Hexagonal MgNi6P4 from first principles

The starting structure is that of MgCo6P4 (P-6m2), with Co replaced by Ni.

VASP relaxed the atoms and the lattice in PBE, with PBE PAW potentials (Mg, P, Ni_pv), a 520 eV cutoff, Gaussian smearing of 0.1 eV and 5×5×8 k-points along the computed cell's own vectors. The spins are collinear and spin–orbit coupling is left out, so no moment has an orbital part. An atom's moment is the part within a sphere round it, so the atoms' moments needn't add up to the cell's.

Computing times, on virtual CPUs of a shared Intel Xeon server
Method | k-points | Work | Runs | Total CPU time
PBE (VASP) | 5×5×8 | 1 cell of 11 atoms, relaxed | 6 | 5 h
A total includes any relaxation, mostly from another method's geometry, and further runs for band edges, spin states, other properties or references, whose cells and meshes can differ.

The PBE formation energy is against the pure elements, each relaxed by the same method, and has no fitted corrections. In a test on known compounds, such values lay typically 0.05 eV per atom from measured enthalpies, and over 0.18 in one case of ten. It doesn't show whether the crystal is stable against other compounds.

The crystal is hexagonal (P-6m2). Its 11-atom cell in POSCAR format:
MgNi6P4
1.0
6.6573 0 0
-3.3286 5.7654 0
0 0 3.4393
Mg P Ni
1 4 6
Direct
0 0 0
0.8162 0.1838 0.5
0.3676 0.1838 0.5
0.3333 0.6667 0
0.8162 0.6324 0.5
0.198 0.802 0.5
0.198 0.396 0.5
0.5364 0.0729 0
0.9271 0.4636 0
0.5364 0.4636 0
0.604 0.802 0.5

Spin moments in μB, in the same order of atoms:
PBE: 0.00 0.00 0.00 0.00 0.00 0.00 0.00 0.00 0.00 0.00 0.00

Net spin moment of the 11-atom cell: PBE gives 0.00 μB
Formation energy: PBE gives −0.532 eV/atom
Volume: PBE gives 12.00 Å³ per atom

In PBE the state given has no atom with a moment of 0.1 μB or more, and no gap or one of under 0.1 eV. Its spins started with sizes of 1.5 μB on Ni. The crystal was first relaxed from a start with parallel spins, and two other patterns of signs were then tried at that geometry. Both ended with much the same moments as the first. An order that wasn't tried may lie lower. The relaxation kept the symmetry of the atoms and their starting spins. Any distortions of under 0.02 Å were then averaged out.